Relaxed structures: HgBa2CuO4

In HgBa2CuO4, a fraction x of the Hg atoms was replaced by Zn. Every composition used one cell of 16 atoms with 2 of these sites, and the atoms and the lattice relaxed.

ZnHgBa4Cu2O8 (I4/mmm), relaxed in PBEsol (VASP):
{"group": "I4/mmm", "cell": {"a": 5.451, "c": 18.754}, "sites": [["Ba", "8g", 0, 0.5, 0.15], ["Cu", "4e", 0, 0, 0.2509], ["Hg", "2b", 0, 0, 0.5], ["O", "4e", 0, 0, 0.0939], ["O", "4e", 0, 0, 0.3939], ["O", "8f", 0.25, 0.25, 0.25], ["Zn", "2a", 0, 0, 0]]}
